Relaxed structures: Y2ScTe2

Films of Y2ScTe2 were cut with (100) or (101) faces. Each has the bulk's composition, and bare surfaces. Indices refer to the conventional cell of the ordered crystal (P4/mbm). The in-plane lattice was held at the bulk's, and all atoms relaxed.

Y2ScTe2 (P4/mbm), relaxed in PBEsol:
{"group": "P4/mbm", "cell": {"a": 8.027, "c": 3.957}, "sites": [["Sc", "2b", 0, 0, 0.5], ["Te", "4h", 0.1494, 0.3506, 0.5], ["Y", "4g", 0.1531, 0.6531, 0]]}

The (100) surface of Y2ScTe2 (P4/mbm), 12.0 Å film, relaxed in r2SCAN:
15
Lattice="8.1155 0 0 0 4.036 0 0 0 23.4847" pbc="T T F"
Te 1.403 2.018 6.453
Y 6.805 0 6.561
Sc 4.112 2.018 7.605
Y 1.203 0 8.901
Te 6.902 2.018 8.934
Y 5.288 0 10.511
Te 2.821 2.018 10.519
Sc 0 2.018 11.742
Y 2.827 0 12.974
Te 5.294 2.018 12.966
Y 6.912 0 14.583
Te 1.214 2.018 14.551
Sc 4.003 2.018 15.88
Y 1.311 0 16.924
Te 6.713 2.018 17.032

The (100) surface of Y2ScTe2 (P4/mbm), 12.0 Å film, relaxed in PBEsol:
15
Lattice="8.027 0 0 0 3.9569 0 0 0 23.4847" pbc="T T F"
Te 1.374 1.978 6.522
Y 6.747 0 6.611
Sc 4.053 1.978 7.698
Te 6.828 1.978 8.945
Y 1.181 0 8.956
Y 5.242 0 10.529
Te 2.804 1.978 10.542
Sc 0 1.978 11.742
Te 5.223 1.978 12.943
Y 2.785 0 12.955
Y 6.846 0 14.529
Te 1.2 1.978 14.54
Sc 3.974 1.978 15.787
Y 1.28 0 16.873
Te 6.653 1.978 16.963

The (101) surface of Y2ScTe2 (P4/mbm), 12.4 Å film, relaxed in r2SCAN:
35
Lattice="8.1155 0 0 0 9.0636 0 0 0 24.734" pbc="T T F"
Te 1.53 1.661 6.224
Y 5.684 6.49 6.693
Sc 4.008 2.631 7.397
Te 6.783 3.79 7.353
Y 3.024 8.573 7.605
Y 6.823 0.629 7.938
Te 2.787 5.39 7.951
Sc 8.098 6.283 8.951
Y 1.218 2.953 9.142
Te 5.281 7.543 9.482
Y 5.337 4.499 9.998
Te 1.182 8.922 9.988
Sc 4.036 1.144 10.361
Te 6.867 2.072 11.029
Y 2.831 6.67 11.148
Te 2.809 3.59 11.716
Y 6.887 8.05 11.912
Sc 0 4.634 12.367
Y 1.229 1.218 12.822
Te 5.307 5.678 13.018
Y 5.285 2.598 13.586
Te 1.249 7.196 13.705
Sc 4.079 8.124 14.373
Te 6.934 0.346 14.746
Y 2.779 4.769 14.736
Te 2.835 1.725 15.252
Y 6.897 6.315 15.592
Sc 0.018 2.985 15.783
Te 5.328 3.878 16.783
Y 1.293 8.638 16.796
Y 5.092 0.694 17.129
Sc 4.107 6.637 17.337
Te 1.333 5.478 17.381
Y 2.432 2.778 18.041
Te 6.586 7.607 18.51

The (101) surface of Y2ScTe2 (P4/mbm), 12.4 Å film, relaxed in PBEsol:
35
Lattice="8.027 0 0 0 8.9493 0 0 0 24.734" pbc="T T F"
Te 1.487 1.631 6.35
Y 5.579 6.379 6.792
Te 6.739 3.722 7.442
Sc 3.975 2.578 7.454
Y 2.939 8.41 7.701
Te 2.781 5.29 8.047
Y 6.768 0.63 8.069
Sc 8.01 6.184 8.995
Y 1.209 2.911 9.222
Te 5.207 7.432 9.525
Y 5.278 4.424 10.037
Te 1.154 8.812 10.046
Sc 3.988 1.082 10.451
Te 6.798 2.028 11.038
Y 2.784 6.57 11.162
Te 2.794 3.539 11.743
Y 6.815 7.94 11.91
Sc 0 4.575 12.367
Y 1.212 1.211 12.824
Te 5.233 5.612 12.991
Y 5.243 2.581 13.572
Te 1.229 7.123 13.696
Sc 4.039 8.069 14.283
Te 6.873 0.339 14.688
Y 2.749 4.727 14.697
Te 2.82 1.719 15.209
Y 6.818 6.24 15.512
Sc 0.017 2.966 15.739
Te 5.247 3.861 16.687
Y 1.259 8.521 16.665
Y 5.088 0.741 17.033
Te 1.288 5.429 17.292
Sc 4.052 6.572 17.28
Y 2.448 2.772 17.942
Te 6.54 7.519 18.384
